Triclinic Sr4CrMo2O12 from first principles

The starting structure is that of Ba4NiRe2O12 (R3m), with Ni replaced by Cr, Ba replaced by Sr, and Re replaced by Mo.

Method
VASP relaxed the atoms and the lattice in PBE+U, with PBE PAW potentials (O, Cr_pv, Sr_sv, Mo_pv), a 520 eV cutoff, Gaussian smearing of 0.05 eV, U = 3.7 eV on Cr d, U = 4.38 eV on Mo d and 5×5×5 k-points along the computed cell's own vectors. r2SCAN was run once at that geometry, with no U, from the same starting spins. Its potential for Cr has the 3p shell in the core. The spins are collinear and spin–orbit coupling is left out, so no moment has an orbital part. An atom's moment is the part within a sphere round it, so the atoms' moments needn't add up to the cell's. In a test, such moments on V to Ni lay typically 0.2 to 0.4 μB from measured ordered moments.

Computing times, on virtual CPUs of a shared Intel Xeon server
Method | k-points | Work | Runs | Total CPU time
PBE+U (VASP) | 5×5×5 | 1 cell of 19 atoms, relaxed | 34 | 34 h
r2SCAN (VASP) | 5×5×5 | 1 cell of 19 atoms, fixed geometry | 1 | 2.6 h
A total includes any relaxation, mostly from another method's geometry, and further runs for band edges, spin states, other properties or references, whose cells and meshes can differ.

The PBE+U formation energy is against the pure elements, each relaxed by the same method but with no U on Cr or Mo. It includes the fitted corrections of Wang et al. (2021) that the Materials Project uses: −0.687 eV for each O, −1.999 eV for each Cr and −3.202 eV for each Mo. In a test on known compounds, such values lay typically 0.05 eV per atom from measured enthalpies, and over 0.18 in one case of ten. It doesn't show whether the crystal is stable against other compounds.

Structure
The crystal is triclinic, P1 (No. 1), with a = 5.634 Å, b = 5.683 Å, c = 9.733 Å, α = 75.0°, β = 88.9°, γ = 60.8°. These and the sites are of the conventional cell, and the computed one has 19 atoms.

Element | Site | Position | Spin moment in PBE+U (μB) | Spin moment in r2SCAN (μB)
O | 1a | 0.5731, 0.8128, 0.3522 | −0.04 | −0.03
O | 1a | 0.6249, 0.2291, 0.3769 | −0.01 | 0.01
O | 1a | 0.1576, 0.2407, 0.3961 | −0.02 | −0.01
O | 1a | 0.4225, 0.2231, 0.6433 | 0.00 | 0.00
O | 1a | 0.3716, 0.7642, 0.6150 | 0.00 | 0.00
O | 1a | 0.8706, 0.7439, 0.5956 | 0.00 | 0.00
O | 1a | 0.8612, 0.3105, 0.8466 | −0.01 | 0.00
O | 1a | 0.8672, 0.8141, 0.9201 | 0.00 | 0.01
O | 1a | 0.3422, 0.8173, 0.9286 | −0.01 | −0.01
O | 1a | 0.1825, 0.5962, 0.1672 | −0.03 | −0.02
O | 1a | 0.1411, 0.1285, 0.1236 | 0.01 | 0.02
O | 1a | 0.6395, 0.1436, 0.0980 | −0.04 | −0.03
Cr | 1a | 0.3970, 0.2013, 0.2324 | 2.08 | 2.00
Sr | 1a | 0.2904, 0.4379, 0.8487 | 0.00 | 0.00
Sr | 1a | 0.7133, 0.5782, 0.1459 | 0.00 | 0.00
Sr | 1a | 0.1150, 0.7878, 0.3730 | 0.00 | 0.00
Sr | 1a | 0.8396, 0.3131, 0.5851 | 0.00 | 0.00
Mo | 1a | 0.0161, 0.9849, 0.9893 | 0.00 | 0.01
Mo | 1a | 0.5079, 0.9909, 0.5335 | 0.01 | 0.01

Results
Net spin moment of the 19-atom cell: PBE+U gives 2.00 μB, r2SCAN gives 2.00 μB
Formation energy: PBE+U gives −2.684 eV/atom
Volume: PBE+U gives 13.72 Å³ per atom

In PBE+U the state given has parallel spins, and a gap at the computed k-points. Its spins started with sizes of 4 μB on Cr and 1 μB on Mo. The crystal was relaxed from a start with parallel spins. No other order was tried, so the true one is left open. While the symmetry was kept, the lowest of these states had partly filled d levels and no gap. So it was relaxed again with no symmetry, which lets the d orbitals fill otherwise. That lowered it by 32 meV per atom, and gave the structure and values here. The orders weren't compared again. Any distortions of under 0.02 Å were then averaged out. The crystal started in the space group R3m and ended in P1. That change may belong to this one state at 0 K, and need not be seen in a sample.